Relaxed structures: YMn2O4

Biaxial strain was applied to YMn2O4 in the (001) plane. Positive strain is tensile. Indices refer to the conventional cell of the ordered crystal (C2/c). The atoms and the rest of the lattice relaxed, so that the only stress is the imposed one.

YMn2O4 (C2/c), -1% biaxial strain in the (001) plane, spin-polarized, not the ground state, relaxed in PBE (VASP):
{"group": "C2/c", "cell": {"a": 8.82, "b": 8.625, "c": 6.381, "beta": 131.22}, "sites": [["Mn", "4a", 0, 0, 0], ["Mn", "4e", 0, 0.3664, 0.75], ["O", "8f", 0.0131, 0.2269, 0.026], ["O", "8f", 0.2316, 0.0065, 0.0203], ["Y", "4d", 0.25, 0.25, 0.5]]}

YMn2O4 (C2/c), +1% biaxial strain in the (001) plane, spin-polarized, not the ground state, relaxed in PBE (VASP):
{"group": "C2/c", "cell": {"a": 8.998, "b": 8.799, "c": 6.352, "beta": 132.44}, "sites": [["Mn", "4a", 0, 0, 0], ["Mn", "4e", 0, 0.3677, 0.75], ["O", "8f", 0.0066, 0.2242, 0.0177], ["O", "8f", 0.2327, 0.0034, 0.0282], ["Y", "4d", 0.25, 0.25, 0.5]]}

YMn2O4 (C2/c), +2% biaxial strain in the (001) plane, spin-polarized, not the ground state, relaxed in PBE (VASP):
{"group": "C2/c", "cell": {"a": 9.087, "b": 8.886, "c": 6.338, "beta": 133.07}, "sites": [["Mn", "4a", 0, 0, 0], ["Mn", "4e", 0, 0.3682, 0.75], ["O", "8f", 0.0033, 0.223, 0.0134], ["O", "8f", 0.2331, 0.002, 0.0314], ["Y", "4d", 0.25, 0.25, 0.5]]}

YMn2O4 (C2/c), +2% biaxial strain in the (001) plane, other dimensions held, spin-polarized, not the ground state, relaxed in PBE (VASP):
{"group": "C2/c", "cell": {"a": 9.087, "b": 8.886, "c": 6.423, "beta": 132.38}, "sites": [["Mn", "4a", 0, 0, 0], ["Mn", "4e", 0, 0.3661, 0.75], ["O", "8f", 0.0067, 0.2231, 0.0194], ["O", "8f", 0.2334, 0.0023, 0.0326], ["Y", "4d", 0.25, 0.25, 0.5]]}
